Relaxed structures: In2Ga2AsSb3

In In2Ga2AsSb3, every Ga atom was replaced by B or Al. Each began in the structure of In2Ga2AsSb3, and the atoms and the lattice relaxed within its symmetry.

In2Ga2AsSb3 (Pmm2), relaxed in vdW-DF2 (VASP):
{"group": "Pmm2", "cell": {"a": 4.599, "b": 4.606, "c": 13.079}, "sites": [["As", "1c", 0.5, 0, 0.3828], ["Ga", "1a", 0, 0, 0.0043], ["Ga", "1a", 0, 0, 0.4887], ["In", "1d", 0.5, 0.5, 0.2623], ["In", "1d", 0.5, 0.5, 0.7458], ["Sb", "1b", 0, 0.5, 0.1246], ["Sb", "1b", 0, 0.5, 0.6086], ["Sb", "1c", 0.5, 0, 0.883]]}

In2Ga2AsSb3 (Pmm2), relaxed in r2SCAN+D3(BJ)-ATM (our DFT code):
{"group": "Pmm2", "cell": {"a": 4.373, "b": 4.389, "c": 12.469}, "sites": [["As", "1c", 0.5, 0, 0.3836], ["Ga", "1a", 0, 0, 0.0044], ["Ga", "1a", 0, 0, 0.488], ["In", "1d", 0.5, 0.5, 0.2632], ["In", "1d", 0.5, 0.5, 0.7457], ["Sb", "1b", 0, 0.5, 0.1241], ["Sb", "1b", 0, 0.5, 0.6072], ["Sb", "1c", 0.5, 0, 0.8837]]}

In2Ga2AsSb3 (Pmm2), relaxed in LDA (CP2K):
{"group": "Pmm2", "cell": {"a": 4.34, "b": 4.355, "c": 12.355}, "sites": [["As", "1c", 0.5, 0, 0.3836], ["Ga", "1a", 0, 0, 0.0042], ["Ga", "1a", 0, 0, 0.4884], ["In", "1d", 0.5, 0.5, 0.2627], ["In", "1d", 0.5, 0.5, 0.7458], ["Sb", "1b", 0, 0.5, 0.124], ["Sb", "1b", 0, 0.5, 0.6077], ["Sb", "1c", 0.5, 0, 0.8835]]}

In2B2AsSb3 (Pmm2), relaxed in PBEsol (our DFT code):
{"group": "Pmm2", "cell": {"a": 3.948, "b": 3.994, "c": 12.159}, "sites": [["As", "1c", 0.5, 0, 0.4017], ["B", "1a", 0, 0, 0.004], ["B", "1a", 0, 0, 0.4885], ["In", "1d", 0.5, 0.5, 0.2651], ["In", "1d", 0.5, 0.5, 0.7459], ["Sb", "1b", 0, 0.5, 0.105], ["Sb", "1b", 0, 0.5, 0.5884], ["Sb", "1c", 0.5, 0, 0.9014]]}

In2B2AsSb3 (Pmm2), relaxed in r2SCAN+D3(BJ)-ATM (our DFT code):
{"group": "Pmm2", "cell": {"a": 3.989, "b": 4.006, "c": 12.131}, "sites": [["As", "1c", 0.5, 0, 0.3998], ["B", "1a", 0, 0, 0.004], ["B", "1a", 0, 0, 0.4894], ["In", "1d", 0.5, 0.5, 0.2637], ["In", "1d", 0.5, 0.5, 0.7457], ["Sb", "1b", 0, 0.5, 0.1064], ["Sb", "1b", 0, 0.5, 0.5903], ["Sb", "1c", 0.5, 0, 0.9007]]}

In2B2AsSb3 (Pmm2), relaxed in HSE06 (our DFT code):
{"group": "Pmm2", "cell": {"a": 3.982, "b": 4.013, "c": 12.129}, "sites": [["As", "1c", 0.5, 0, 0.3992], ["B", "1a", 0, 0, 0.0038], ["B", "1a", 0, 0, 0.4904], ["In", "1d", 0.5, 0.5, 0.2627], ["In", "1d", 0.5, 0.5, 0.7466], ["Sb", "1b", 0, 0.5, 0.1056], ["Sb", "1b", 0, 0.5, 0.5907], ["Sb", "1c", 0.5, 0, 0.901]]}

In2Al2AsSb3 (Pmm2), relaxed in vdW-DF2 (VASP):
{"group": "Pmm2", "cell": {"a": 4.555, "b": 4.583, "c": 12.994}, "sites": [["Al", "1a", 0, 0, 0.0043], ["Al", "1a", 0, 0, 0.4881], ["As", "1c", 0.5, 0, 0.3857], ["In", "1d", 0.5, 0.5, 0.2629], ["In", "1d", 0.5, 0.5, 0.7455], ["Sb", "1b", 0, 0.5, 0.1233], ["Sb", "1b", 0, 0.5, 0.6063], ["Sb", "1c", 0.5, 0, 0.8839]]}

In2Al2AsSb3 (Pmm2), relaxed in r2SCAN+D3(BJ)-ATM (our DFT code):
{"group": "Pmm2", "cell": {"a": 4.383, "b": 4.406, "c": 12.442}, "sites": [["Al", "1a", 0, 0, 0.0045], ["Al", "1a", 0, 0, 0.487], ["As", "1c", 0.5, 0, 0.385], ["In", "1d", 0.5, 0.5, 0.264], ["In", "1d", 0.5, 0.5, 0.745], ["Sb", "1b", 0, 0.5, 0.125], ["Sb", "1b", 0, 0.5, 0.6066], ["Sb", "1c", 0.5, 0, 0.8829]]}

In2Al2AsSb3 (Pmm2), relaxed in HSE06 (our DFT code):
{"group": "Pmm2", "cell": {"a": 4.397, "b": 4.419, "c": 12.483}, "sites": [["Al", "1a", 0, 0, 0.0044], ["Al", "1a", 0, 0, 0.4874], ["As", "1c", 0.5, 0, 0.3847], ["In", "1d", 0.5, 0.5, 0.2636], ["In", "1d", 0.5, 0.5, 0.7452], ["Sb", "1b", 0, 0.5, 0.1248], ["Sb", "1b", 0, 0.5, 0.6071], ["Sb", "1c", 0.5, 0, 0.8828]]}

In2Al2AsSb3 (Pmm2), held on the lattice of In2Ga2AsSb3, relaxed in r2SCAN (our DFT code):
{"group": "Pmm2", "cell": {"a": 4.396, "b": 4.414, "c": 12.502}, "sites": [["Al", "1a", 0, 0, 0.0044], ["Al", "1a", 0, 0, 0.4871], ["As", "1c", 0.5, 0, 0.385], ["In", "1d", 0.5, 0.5, 0.2638], ["In", "1d", 0.5, 0.5, 0.745], ["Sb", "1b", 0, 0.5, 0.125], ["Sb", "1b", 0, 0.5, 0.6068], ["Sb", "1c", 0.5, 0, 0.883]]}

In2Al2AsSb3 (Pmm2), held on the lattice of In2Ga2AsSb3, relaxed in PBEsol (our DFT code):
{"group": "Pmm2", "cell": {"a": 4.382, "b": 4.396, "c": 12.436}, "sites": [["Al", "1a", 0, 0, 0.0044], ["Al", "1a", 0, 0, 0.4869], ["As", "1c", 0.5, 0, 0.3849], ["In", "1d", 0.5, 0.5, 0.2639], ["In", "1d", 0.5, 0.5, 0.7449], ["Sb", "1b", 0, 0.5, 0.1252], ["Sb", "1b", 0, 0.5, 0.607], ["Sb", "1c", 0.5, 0, 0.8827]]}

In2Al2AsSb3 (Pmm2), held on the lattice of In2Ga2AsSb3, relaxed in r2SCAN+D3(BJ)-ATM (our DFT code):
{"group": "Pmm2", "cell": {"a": 4.377, "b": 4.395, "c": 12.447}, "sites": [["Al", "1a", 0, 0, 0.0044], ["Al", "1a", 0, 0, 0.4869], ["As", "1c", 0.5, 0, 0.3851], ["In", "1d", 0.5, 0.5, 0.264], ["In", "1d", 0.5, 0.5, 0.745], ["Sb", "1b", 0, 0.5, 0.125], ["Sb", "1b", 0, 0.5, 0.6066], ["Sb", "1c", 0.5, 0, 0.883]]}

In2Al2AsSb3 (Pmm2), held on the lattice of In2Ga2AsSb3, relaxed in HSE06 (our DFT code):
{"group": "Pmm2", "cell": {"a": 4.398, "b": 4.411, "c": 12.49}, "sites": [["Al", "1a", 0, 0, 0.0043], ["Al", "1a", 0, 0, 0.4873], ["As", "1c", 0.5, 0, 0.3847], ["In", "1d", 0.5, 0.5, 0.2635], ["In", "1d", 0.5, 0.5, 0.7452], ["Sb", "1b", 0, 0.5, 0.1249], ["Sb", "1b", 0, 0.5, 0.6072], ["Sb", "1c", 0.5, 0, 0.8829]]}
